Ta2NbRu9 (Cmmm)

The starting structure is that of TaRu3 (Pm-3m), with 1/3 of the Ta replaced by Nb in one ordered arrangement.

Method
We optimised the atoms and lattice with plane-wave r2SCAN in VASP, keeping the symmetry. For comparison we relaxed it with the machine-learned potential PET-OMat-S.

Computing times, on virtual CPUs of a shared server
Method | k-points | One run
r2SCAN (VASP) | 6×6×8 | not given
r2SCAN (GPAW) | 6×6×8 | 9.1 min on 8 CPUs
TPSS (VASP) | 6×6×8 | not given
PET-OMat-S | n/a | under 1 s on 1 CPU
One run is the wall time to compute the 12-atom cell from scratch, at fixed geometry with those k-points, plus any analysis of its bands, orbitals and charges, which differs between methods.

The density of states is a broadened average over interpolated bands, and can be 20% or more from the value at the Fermi level itself.

Structure
data_Ta2NbRu9
_symmetry_space_group_name_H-M 'Cmmm'
_symmetry_Int_Tables_number 65
_cell_length_a 5.48
_cell_length_b 16.441
_cell_length_c 3.879
_cell_angle_alpha 90
_cell_angle_beta 90
_cell_angle_gamma 90
loop_
_atom_site_label
_atom_site_fract_x
_atom_site_fract_y
_atom_site_fract_z
Nb1 0 0 0.5
Ru1 0 0.1665 0.5
Ru2 0.25 0.25 0
Ru3 0.2505 0.0834 0
Ru4 0 0.5 0.5
Ta1 0 0.3332 0.5

Stability
At 0 K, PET-OMat-S finds no imaginary vibration in a supercell of 24 atoms.

Properties
Property | r2SCAN | PET-OMat-S
Formation energy (eV/atom) | −0.187 | −0.152
Bulk modulus (GPa) | n/a | 255
Density of states within 0.4 eV of E_F (states/eV per atom) | 1.06 | n/a